Relaxed structures: MoOCl4

In MoOCl4, one Mo atom in 4 was replaced by V or Nb. All runs used one cell of 24 atoms, in which the atoms and the lattice relaxed.

MoOCl4 (I4), relaxed in r2SCAN+D3(BJ):
{"group": "I4", "cell": {"a": 8.33, "c": 4.035}, "sites": [["Cl", "8c", 0.0714, 0.2617, 0.0943], ["Mo", "2a", 0, 0, 0.9992], ["O", "2a", 0, 0, 0.5816]]}

MoOCl4 (I4), relaxed in rVV10:
{"group": "I4", "cell": {"a": 8.263, "c": 4.036}, "sites": [["Cl", "8c", 0.0741, 0.2674, 0.0942], ["Mo", "2a", 0, 0, 0.003], ["O", "2a", 0, 0, 0.578]]}

MoOCl4 (I4), relaxed in HSE06+D3(BJ):
{"group": "I4", "cell": {"a": 8.243, "c": 4.096}, "sites": [["Cl", "8c", 0.0698, 0.262, 0.0943], ["Mo", "2a", 0, 0, 0.993], ["O", "2a", 0, 0, 0.5877]]}

V substituting for Mo in MoOCl4 (I4), 1 in 4, spin-polarized, relaxed in r2SCAN+D3(BJ):
24
Lattice="0.0107 0.0129 -8.0645 0.0512 8.3064 -0.0138 8.4096 0.0511 -0.0113" pbc="T T T"
O 4.204 4.258 -7.753
Cl 6.313 0.381 -7.699
Cl 0.537 2.232 -7.716
Cl 7.607 6.437 -7.721
Cl 2.21 7.602 -7.744
Mo 4.199 4.173 -6.07
Cl 3.642 1.964 -5.802
O 0.084 0.057 -5.691
Cl 6.393 3.594 -5.721
Cl 2.009 4.721 -5.673
Cl 4.769 6.331 -5.553
Mo 0.06 0.049 -4.017
O 4.192 4.055 -3.724
Cl 6.279 0.679 -3.642
Cl 0.64 2.238 -3.643
Cl 7.907 6.226 -3.647
Cl 2.29 7.751 -3.647
Mo 4.196 4.137 -2.041
Cl 4.786 6.329 -1.785
Cl 2.015 4.728 -1.676
O 0.131 0.094 -1.646
Cl 6.383 3.58 -1.618
Cl 3.634 1.965 -1.55
V 0.202 0.126 -0.065

V substituting for Mo in MoOCl4 (I4), 1 in 4, spin-polarized, relaxed in rVV10:
24
Lattice="0.0105 0.0159 -8.0491 0.0503 8.2325 -0.017 8.3213 0.0503 -0.0112" pbc="T T T"
O 4.168 4.229 -7.754
Cl 6.189 0.434 -7.678
Cl 0.566 2.258 -7.692
Cl 7.505 6.327 -7.706
Cl 2.233 7.516 -7.724
Mo 4.159 4.139 -6.041
Cl 3.588 1.9 -5.8
O 0.078 0.056 -5.708
Cl 6.383 3.544 -5.713
Cl 1.936 4.702 -5.671
Cl 4.745 6.323 -5.53
Mo 0.049 0.045 -4.005
O 4.146 4.016 -3.733
Cl 6.154 0.695 -3.644
Cl 0.651 2.26 -3.642
Cl 7.79 6.121 -3.65
Cl 2.307 7.658 -3.648
Mo 4.155 4.102 -2.019
Cl 4.766 6.321 -1.794
O 0.123 0.09 -1.654
Cl 1.945 4.711 -1.666
Cl 6.373 3.529 -1.615
Cl 3.579 1.9 -1.541
V 0.199 0.125 -0.044

V substituting for Mo in MoOCl4 (I4), 1 in 4, spin-polarized, relaxed in HSE06+D3(BJ):
24
Lattice="0.0132 0.0126 -8.3911 0.0386 8.1957 -0.0143 8.2429 0.0387 -0.0146" pbc="T T T"
Cl 7.462 6.328 -8.058
Cl 2.173 7.512 -8.085
Cl 6.174 0.311 -8.028
Cl 0.491 2.198 -8.039
O 4.148 4.241 -8.009
Mo 4.119 4.126 -6.358
Cl 3.577 1.937 -6.077
Cl 6.281 3.556 -5.93
Cl 1.95 4.648 -5.926
O 0.064 0.038 -5.842
Cl 4.665 6.246 -5.746
Mo 0.056 0.048 -4.196
Cl 6.13 0.651 -3.779
Cl 0.616 2.219 -3.799
O 4.08 3.957 -3.822
Cl 7.756 6.124 -3.772
Cl 2.255 7.677 -3.79
Mo 4.107 4.068 -2.171
Cl 4.683 6.241 -1.896
O 0.133 0.104 -1.689
Cl 6.274 3.542 -1.712
Cl 1.959 4.647 -1.724
Cl 3.578 1.936 -1.574
V 0.192 0.12 -0.135

Nb substituting for Mo in MoOCl4 (I4), 1 in 4, spin-polarized, relaxed in r2SCAN+D3(BJ):
{"group": "P4", "cell": {"a": 8.388, "c": 8.037}, "sites": [["Cl", "4d", 0.0715, 0.7374, 0.4559], ["Cl", "4d", 0.079, 0.7337, 0.951], ["Cl", "4d", 0.2424, 0.4211, 0.2035], ["Cl", "4d", 0.2424, 0.4217, 0.7012], ["Mo", "1a", 0, 0, 0.4943], ["Mo", "1b", 0.5, 0.5, 0.2501], ["Mo", "1b", 0.5, 0.5, 0.7492], ["Nb", "1a", 0, 0, 0.002], ["O", "1a", 0, 0, 0.2181], ["O", "1a", 0, 0, 0.705], ["O", "1b", 0.5, 0.5, 0.4598], ["O", "1b", 0.5, 0.5, 0.9591]]}

Nb substituting for Mo in MoOCl4 (I4), 1 in 4, spin-polarized, relaxed in rVV10:
{"group": "P4", "cell": {"a": 8.306, "c": 8.045}, "sites": [["Cl", "4d", 0.0753, 0.7315, 0.4562], ["Cl", "4d", 0.0806, 0.7275, 0.9513], ["Cl", "4d", 0.2364, 0.418, 0.2037], ["Cl", "4d", 0.2365, 0.4186, 0.7011], ["Mo", "1a", 0, 0, 0.4922], ["Mo", "1b", 0.5, 0.5, 0.2483], ["Mo", "1b", 0.5, 0.5, 0.7474], ["Nb", "1a", 0, 0, 0.9993], ["O", "1a", 0, 0, 0.219], ["O", "1a", 0, 0, 0.7065], ["O", "1b", 0.5, 0.5, 0.4614], ["O", "1b", 0.5, 0.5, 0.9607]]}

Nb substituting for Mo in MoOCl4 (I4), 1 in 4, spin-polarized, relaxed in HSE06+D3(BJ):
{"group": "P4", "cell": {"a": 8.346, "c": 8.091}, "sites": [["Cl", "4d", 0.0679, 0.7381, 0.4555], ["Cl", "4d", 0.0744, 0.7339, 0.9504], ["Cl", "4d", 0.2423, 0.4255, 0.2037], ["Cl", "4d", 0.2424, 0.4259, 0.701], ["Mo", "1a", 0, 0, 0.4974], ["Mo", "1b", 0.5, 0.5, 0.2525], ["Mo", "1b", 0.5, 0.5, 0.7513], ["Nb", "1a", 0, 0, 0.0052], ["O", "1a", 0, 0, 0.2166], ["O", "1a", 0, 0, 0.7039], ["O", "1b", 0.5, 0.5, 0.4579], ["O", "1b", 0.5, 0.5, 0.9569]]}
